Relaxed structures: Sr3Ca3Au2ZnHg

Biaxial strain was applied to Sr3Ca3Au2ZnHg in the (001) plane. Positive strain is tensile. Indices refer to the conventional cell of the ordered crystal (Amm2). The atoms and the rest of the lattice relaxed, so that the only stress is the imposed one.

Sr3Ca3Au2ZnHg (Amm2), -2.4% biaxial strain in the (001) plane, relaxed in PBEsol (VASP):
{"group": "Amm2", "cell": {"a": 4.241, "b": 11.471, "c": 12.039}, "sites": [["Au", "4d", 0, 0.128, 0.0077], ["Ca", "2b", 0.5, 0, 0.1542], ["Ca", "4d", 0, 0.2478, 0.2463], ["Hg", "2a", 0, 0, 0.3589], ["Sr", "2b", 0.5, 0, 0.8447], ["Sr", "4e", 0.5, 0.1681, 0.4999], ["Zn", "2a", 0, 0, 0.6345]]}

Sr3Ca3Au2ZnHg (Amm2), -1.2% biaxial strain in the (001) plane, relaxed in PBEsol (VASP):
{"group": "Amm2", "cell": {"a": 4.293, "b": 11.612, "c": 11.882}, "sites": [["Au", "4d", 0, 0.1274, 0.0071], ["Ca", "2b", 0.5, 0, 0.1553], ["Ca", "4d", 0, 0.2477, 0.247], ["Hg", "2a", 0, 0, 0.3612], ["Sr", "2b", 0.5, 0, 0.8436], ["Sr", "4e", 0.5, 0.1695, 0.5], ["Zn", "2a", 0, 0, 0.6317]]}

Sr3Ca3Au2ZnHg (Amm2), +1.2% biaxial strain in the (001) plane, relaxed in PBEsol (VASP):
{"group": "Amm2", "cell": {"a": 4.398, "b": 11.894, "c": 11.6}, "sites": [["Au", "4d", 0, 0.1267, 0.0062], ["Ca", "2b", 0.5, 0, 0.1572], ["Ca", "4d", 0, 0.2474, 0.2484], ["Hg", "2a", 0, 0, 0.365], ["Sr", "2b", 0.5, 0, 0.8417], ["Sr", "4e", 0.5, 0.1721, 0.5002], ["Zn", "2a", 0, 0, 0.6267]]}

Sr3Ca3Au2ZnHg (Amm2), +2.4% biaxial strain in the (001) plane, relaxed in PBEsol (VASP):
{"group": "Amm2", "cell": {"a": 4.45, "b": 12.035, "c": 11.468}, "sites": [["Au", "4d", 0, 0.1265, 0.0058], ["Ca", "2b", 0.5, 0, 0.1582], ["Ca", "4d", 0, 0.2474, 0.2489], ["Hg", "2a", 0, 0, 0.3664], ["Sr", "2b", 0.5, 0, 0.841], ["Sr", "4e", 0.5, 0.1731, 0.5002], ["Zn", "2a", 0, 0, 0.6246]]}

Sr3Ca3Au2ZnHg (Amm2), +2.4% biaxial strain in the (001) plane, other dimensions held, relaxed in PBEsol (VASP):
{"group": "Amm2", "cell": {"a": 4.45, "b": 12.035, "c": 11.738}, "sites": [["Au", "4d", 0, 0.1259, 0.0068], ["Ca", "2b", 0.5, 0, 0.1568], ["Ca", "4d", 0, 0.2466, 0.2476], ["Hg", "2a", 0, 0, 0.3658], ["Sr", "2b", 0.5, 0, 0.8426], ["Sr", "4e", 0.5, 0.1729, 0.4999], ["Zn", "2a", 0, 0, 0.6263]]}
